Monoclinic WVO4 from first principles

The starting structure is that of VO2 (P2_1/c), with 1/2 of the V replaced by W in one ordered arrangement.

Method
Structure relaxed by r2SCAN in the program VASP. Also run on that structure: LDA (Quantum ESPRESSO). Relaxed separately: PBEsol (VASP).

Computing times, on virtual CPUs of a shared Intel Xeon server
Method | k-points | One run
r2SCAN (VASP) | 7×7×7 | not given
PBEsol (VASP) | 7×7×7 | not given
LDA (Quantum ESPRESSO) | 7×7×7 | 2.6 min on 8 CPUs
SCAN (VASP) | 7×7×7 | not given
One run is the wall time to compute the 12-atom cell from scratch, at fixed geometry with those k-points, plus any analysis of its bands, orbitals and charges, which differs between methods.

The density of states is a broadened average over interpolated bands, and can be 20% or more from the value at the Fermi level itself.

Properties
Formation energy (eV/atom): r2SCAN gives −2.372, PBEsol gives −2.256
Volume per atom (Å³): r2SCAN gives 10.44, PBEsol gives 10.34
Density of states within 0.4 eV of E_F (states/eV per atom): r2SCAN gives 0.39, PBEsol gives 0.44, LDA gives 0.44

It has no band gap in r2SCAN, and the states at the Fermi level are mainly V d and W d. Local-orbital vdW-DF2 in the program SIESTA disagrees on the volume per atom, giving 11.18 Å³. The machine-learned potential PET-OMat-S has no result, as it relaxes the crystal to another structure.

Structure
data_WVO4
_symmetry_space_group_name_H-M 'P21'
_symmetry_Int_Tables_number 4
_cell_length_a 5.479
_cell_length_b 4.746
_cell_length_c 5.51
_cell_angle_alpha 90
_cell_angle_beta 119.01
_cell_angle_gamma 90
loop_
_atom_site_label
_atom_site_fract_x
_atom_site_fract_y
_atom_site_fract_z
O1 0.1059 0.7003 0.1574
O2 0.8964 0.3036 0.3459
O3 0.3862 0.2191 0.3604
O4 0.608 0.7791 0.1338
V1 0.2683 0.9864 0.0359
W1 0.7333 0.0115 0.4666